Zn2Cd2TeSe2S (P2)

This crystal was built from ZnSe (F-43m) by replacing 25% of the Se by S in an ordered pattern, then replacing 33.3% of the Se by Te in an ordered pattern, then replacing 50% of the Zn by Cd in an ordered pattern.

Method
VASP relaxed the cell in r2SCAN, with PBE PAW potentials (S, Zn, Se, Cd, Te), a 450 eV cutoff, Gaussian smearing of 0.02 eV. That geometry also served for the hybrid HSE06@PBE (GPAW). A copy was also relaxed with PBEsol (VASP).

Computing times, on virtual CPUs of a shared server
Method | k-points | One run
r2SCAN (VASP) | 5×5×5 | not given
r2SCAN (GPAW) | 5×5×5 | 6.6 min on 8 CPUs
PBEsol (VASP) | 5×5×5 | not given
rSCAN (VASP) | 5×5×5 | not given
HSE06@PBE (GPAW) | 3×3×3 | 2.8 min on 2 CPUs
One run is the wall time to compute the 8-atom cell from scratch, at fixed geometry with those k-points, plus any analysis of its bands, orbitals and charges, which differs between methods.

Spin-orbit coupling is left out of the properties listed below, though the crystal holds Te. The formation energy's elemental references include the S8 molecule.

Properties
Property | Method and value
Band gap (eV) | r2SCAN gives 1.10, HSE06@PBE gives 1.42, PBEsol gives 0.57
Formation energy (eV/atom) | r2SCAN gives −0.722, PBEsol gives −0.545
Volume per atom (Å³) | r2SCAN gives 26.23, PBEsol gives 25.69
Harmonic-mean electron mass (m_e) | r2SCAN gives 0.118, PBEsol gives 0.076

In r2SCAN the gap is direct in this ordered cell; the valence edge is mainly Se p and Te p.

Stability
At 0 K, the machine-learned potential PET-OMAD-S finds no imaginary vibration in a supercell of 64 atoms. Its r2SCAN energy of mixing from Zn4TeSe2S and Cd4TeSe2S in the P-42m structure is +14 meV/atom.

Structure
The crystal is monoclinic (P2). Its primitive cell in extended XYZ format, in Å:
8
Lattice="0 6.0024 0 5.9088 0 0.0385 -0.0385 0 -5.9158" pbc="T T T"
Cd 0.085 0.098 -0.014
Cd 2.85 0.098 -2.925
Zn 2.858 2.919 0.004
Zn 0.077 2.919 -2.942
S 1.448 1.642 -4.427
Te 4.403 4.361 -4.408
Se 1.468 4.34 -1.469
Se 4.422 1.628 -1.45